Relaxed structures: Pb3ZrTi2O9

In Pb3ZrTi2O9, one Ti atom in 4 (6-fold site) was replaced by Fe or In. All runs used one cell of 30 atoms, in which the atoms and the lattice relaxed.

Fe substituting for Ti (6-fold site) in Pb3ZrTi2O9 (Pm), 1 in 4, spin-polarized, relaxed in PBEsol (Quantum ESPRESSO):
30
Lattice="-5.7205 4.0234 0.0308 -5.7205 -4.0234 0.0308 3.3096 0 8.4792" pbc="T T T"
O -8.649 -0.091 0.111
O -2.929 0.091 0.08
Fe -8.507 2.012 0.171
Ti -8.381 -2.012 0.278
Pb -11.052 -0.03 0.418
Pb -5.331 0.03 0.387
O -4.231 -2.012 1.397
O -7.28 2.012 1.418
O -4.288 2.012 1.449
O -7.079 -2.012 1.536
O -5.554 0.013 2.818
O 0.166 -0.013 2.787
Pb -2.262 -0.052 2.929
Pb -7.982 0.052 2.96
Ti -5.329 -2.012 3.062
Ti -5.265 2.012 3.095
O -6.829 -2.012 4.236
O -6.875 2.012 4.161
O -4.024 -2.012 4.266
O -4.019 2.012 4.307
O -8.346 0.011 5.69
O -2.626 -0.011 5.659
Zr -2.319 -2.012 5.843
Zr -2.388 2.012 5.841
Pb 0.598 0.074 6.124
Pb -5.123 -0.074 6.154
O -3.945 -2.012 7.162
O -0.87 -2.012 7.234
O -3.984 2.012 7.246
O -0.923 2.012 7.161

In substituting for Ti (6-fold site) in Pb3ZrTi2O9 (Pm), 1 in 4, relaxed in PBEsol (Quantum ESPRESSO):
30
Lattice="-5.8884 3.9646 -0.1193 -5.8884 -3.9646 -0.1193 3.6275 0 8.8515" pbc="T T T"
Ti -8.628 -1.982 0.063
In -8.661 1.982 0.056
Pb -11.343 -0.062 0.274
Pb -5.454 0.062 0.394
O -7.351 -1.982 1.292
O -4.498 -1.982 1.394
O -4.339 1.982 1.382
O -7.138 1.982 1.475
O -5.609 -0.004 2.824
O 0.28 0.004 2.943
Pb -8.003 0.046 3.004
Ti -5.3 -1.982 3.114
Pb -2.114 -0.046 3.123
Ti -5.315 1.982 3.082
O -6.942 -1.982 4.122
O -6.902 1.982 4.214
O -4.004 1.982 4.234
O -3.989 -1.982 4.275
O -8.483 0.008 5.514
O -2.595 -0.008 5.633
Zr -2.282 1.982 5.947
Zr -2.29 -1.982 6.006
Pb -5.125 0.003 6.225
Pb 0.763 -0.003 6.344
O -3.988 1.982 7.089
O -3.984 -1.982 7.229
O -0.895 -1.982 7.376
O -0.929 1.982 7.361
O -5.342 -0.102 8.643
O 0.546 0.102 8.762
